Relaxed structures: TaSn3S8

One point defect at a time was put into TaSn3S8: S vacancy (site 1 of 4); Ta-on-Sn antisite (site 1 of 2); Sn vacancy (site 2 of 2). The perfect cell has 36 atoms. Its lattice was held, and the atoms relaxed.

A neutral S vacancy (site 1 of 4) in TaSn3S8 (P-3m1), 36-atom cell, relaxed in r2SCAN+D3(BJ):
{"group": "P31m", "cell": {"a": 6.213, "c": 23.75}, "sites": [["S", "1a", 0, 0, 0.3084], ["S", "1a", 0, 0, 0.5623], ["S", "1a", 0, 0, 0.816], ["S", "2b", "1/3", "2/3", 0.0619], ["S", "2b", "1/3", "2/3", 0.3081], ["S", "2b", "1/3", "2/3", 0.5623], ["S", "2b", "1/3", "2/3", 0.8166], ["S", "3c", 0, 0.2922, 0.9429], ["S", "3c", 0, 0.3319, 0.1829], ["S", "3c", 0, 0.3334, 0.437], ["S", "3c", 0, 0.3334, 0.691], ["Sn", "3c", 0, 0.6663, 0.7536], ["Sn", "3c", 0, 0.6666, 0.4996], ["Sn", "3c", 0, 0.6671, 0.2456], ["Ta", "3c", 0, 0.5986, 0.996]]}

A neutral S vacancy (site 1 of 4) in TaSn3S8 (P-3m1), 36-atom cell, relaxed in rVV10:
{"group": "P31m", "cell": {"a": 6.332, "c": 23.448}, "sites": [["S", "1a", 0, 0, 0.1822], ["S", "1a", 0, 0, 0.4358], ["S", "1a", 0, 0, 0.6893], ["S", "2b", "1/3", "2/3", 0.1815], ["S", "2b", "1/3", "2/3", 0.4358], ["S", "2b", "1/3", "2/3", 0.6898], ["S", "2b", "1/3", "2/3", 0.9363], ["S", "3c", 0, 0.6666, 0.5653], ["S", "3c", 0, 0.6667, 0.3114], ["S", "3c", 0, 0.6688, 0.8193], ["S", "3c", 0, 0.7089, 0.0574], ["Sn", "3c", 0, 0.3327, 0.7542], ["Sn", "3c", 0, 0.3334, 0.5006], ["Sn", "3c", 0, 0.3339, 0.2468], ["Ta", "3c", 0, 0.4021, 0.0037]]}

A neutral Ta-on-Sn antisite (site 1 of 2) in TaSn3S8 (P-3m1), 36-atom cell, relaxed in r2SCAN+D3(BJ):
{"group": "P31m", "cell": {"a": 6.213, "c": 23.75}, "sites": [["S", "3c", 0, 0.3258, 0.3079], ["S", "3c", 0, 0.3333, 0.8164], ["S", "3c", 0, 0.3335, 0.0606], ["S", "3c", 0, 0.3335, 0.5613], ["S", "3c", 0, 0.6667, 0.6911], ["S", "3c", 0, 0.6667, 0.9411], ["S", "3c", 0, 0.6669, 0.4361], ["S", "3c", 0, 0.6904, 0.1856], ["Sn", "1a", 0, 0, 0.4987], ["Sn", "1a", 0, 0, 0.7537], ["Sn", "2b", "1/3", "2/3", 0.2427], ["Sn", "2b", "1/3", "2/3", 0.4986], ["Sn", "2b", "1/3", "2/3", 0.7537], ["Ta", "1a", 0, 0, 0.0009], ["Ta", "1a", 0, 0, 0.2548], ["Ta", "2b", "1/3", "2/3", 0.0009]]}

A neutral Ta-on-Sn antisite (site 1 of 2) in TaSn3S8 (P-3m1), 36-atom cell, relaxed in rVV10:
{"group": "P31m", "cell": {"a": 6.332, "c": 23.448}, "sites": [["S", "3c", 0, 0.324, 0.3104], ["S", "3c", 0, 0.3333, 0.8181], ["S", "3c", 0, 0.3334, 0.564], ["S", "3c", 0, 0.3337, 0.0612], ["S", "3c", 0, 0.6667, 0.6886], ["S", "3c", 0, 0.6667, 0.4346], ["S", "3c", 0, 0.6668, 0.9395], ["S", "3c", 0, 0.6977, 0.184], ["Sn", "1a", 0, 0, 0.4993], ["Sn", "1a", 0, 0, 0.7532], ["Sn", "2b", "1/3", "2/3", 0.2409], ["Sn", "2b", "1/3", "2/3", 0.4992], ["Sn", "2b", "1/3", "2/3", 0.7532], ["Ta", "1a", 0, 0, 0.0003], ["Ta", "1a", 0, 0, 0.2585], ["Ta", "2b", "1/3", "2/3", 0.0005]]}

A neutral Sn vacancy (site 2 of 2) in TaSn3S8 (P-3m1), 36-atom cell, relaxed in r2SCAN+D3(BJ):
{"group": "P-31m", "cell": {"a": 6.213, "c": 23.75}, "sites": [["S", "6k", 0, 0.3314, 0.5624], ["S", "6k", 0, 0.3329, 0.3101], ["S", "6k", 0, 0.3334, 0.0597], ["S", "6k", 0, 0.3339, 0.8154], ["Sn", "2d", "1/3", "2/3", 0.5], ["Sn", "2e", 0, 0, 0.2478], ["Sn", "4h", "1/3", "2/3", 0.248], ["Ta", "1a", 0, 0, 0], ["Ta", "2c", "1/3", "2/3", 0]]}

A neutral Sn vacancy (site 2 of 2) in TaSn3S8 (P-3m1), 36-atom cell, relaxed in rVV10:
{"group": "P-31m", "cell": {"a": 6.332, "c": 23.448}, "sites": [["S", "6k", 0, 0.3219, 0.5627], ["S", "6k", 0, 0.3333, 0.061], ["S", "6k", 0, 0.3335, 0.8136], ["S", "6k", 0, 0.3341, 0.3167], ["Sn", "2d", "1/3", "2/3", 0.5], ["Sn", "2e", 0, 0, 0.2519], ["Sn", "4h", "1/3", "2/3", 0.2519], ["Ta", "1a", 0, 0, 0], ["Ta", "2c", "1/3", "2/3", 0]]}
